Relaxed structures: AlAs

In AlAs, one Al atom in 16 was replaced by Li, Ni or Cu. All runs used one cell of 32 atoms, in which the atoms and the lattice relaxed.

Li substituting for Al in AlAs (F-43m), 1 in 16, spin-polarized, relaxed in r2SCAN (our DFT code):
{"group": "I-43m", "cell": {"a": 11.37}, "sites": [["Al", "6b", 0, 0, 0.5], ["Al", "24g", 0.0013, 0.2497, 0.7503], ["As", "8c", 0.1279, 0.1279, 0.8721], ["As", "24g", 0.1243, 0.1243, 0.3743], ["Li", "2a", 0, 0, 0]]}

Li substituting for Al in AlAs (F-43m), 1 in 16, spin-polarized, relaxed in PBEsol (GPAW):
{"group": "I-43m", "cell": {"a": 11.377}, "sites": [["Al", "6b", 0, 0, 0.5], ["Al", "24g", 0.0017, 0.2497, 0.7503], ["As", "8c", 0.1268, 0.1268, 0.8732], ["As", "24g", 0.1243, 0.1243, 0.3741], ["Li", "2a", 0, 0, 0]]}

Ni substituting for Al in AlAs (F-43m), 1 in 16, spin-polarized, relaxed in r2SCAN (our DFT code):
{"group": "I-43m", "cell": {"a": 11.327}, "sites": [["Al", "6b", 0, 0, 0.5], ["Al", "24g", 0.0003, 0.2487, 0.2487], ["As", "8c", 0.121, 0.121, 0.879], ["As", "24g", 0.1248, 0.3745, 0.6255], ["Ni", "2a", 0, 0, 0]]}

Ni substituting for Al in AlAs (F-43m), 1 in 16, spin-polarized, relaxed in PBEsol (GPAW) (doubtful):
{"group": "I-43m", "cell": {"a": 11.326}, "sites": [["Al", "6b", 0, 0, 0.5], ["Al", "24g", 0.0006, 0.248, 0.752], ["As", "8c", 0.1185, 0.1185, 0.8815], ["As", "24g", 0.1252, 0.3744, 0.6256], ["Ni", "2a", 0, 0, 0]]}

Cu substituting for Al in AlAs (F-43m), 1 in 16, spin-polarized, relaxed in r2SCAN (our DFT code):
{"group": "I-43m", "cell": {"a": 11.332}, "sites": [["Al", "6b", 0, 0, 0.5], ["Al", "24g", 0.0008, 0.2486, 0.7514], ["As", "8c", 0.1218, 0.1218, 0.8782], ["As", "24g", 0.1251, 0.1251, 0.3746], ["Cu", "2a", 0, 0, 0]]}

Cu substituting for Al in AlAs (F-43m), 1 in 16, spin-polarized, relaxed in PBEsol (GPAW):
{"group": "I-43m", "cell": {"a": 11.34}, "sites": [["Al", "6b", 0, 0, 0.5], ["Al", "24g", 0.0013, 0.2484, 0.7516], ["As", "8c", 0.1208, 0.1208, 0.8792], ["As", "24g", 0.1251, 0.1251, 0.3744], ["Cu", "2a", 0, 0, 0]]}

Cu substituting for Al in AlAs (F-43m), 1 in 16, spin-polarized, relaxed in LDA (CP2K):
{"group": "I-43m", "cell": {"a": 11.234}, "sites": [["Al", "6b", 0, 0, 0.5], ["Al", "24g", 0.0012, 0.2485, 0.7515], ["As", "8c", 0.1211, 0.1211, 0.8789], ["As", "24g", 0.1251, 0.1251, 0.3744], ["Cu", "2a", 0, 0, 0]]}
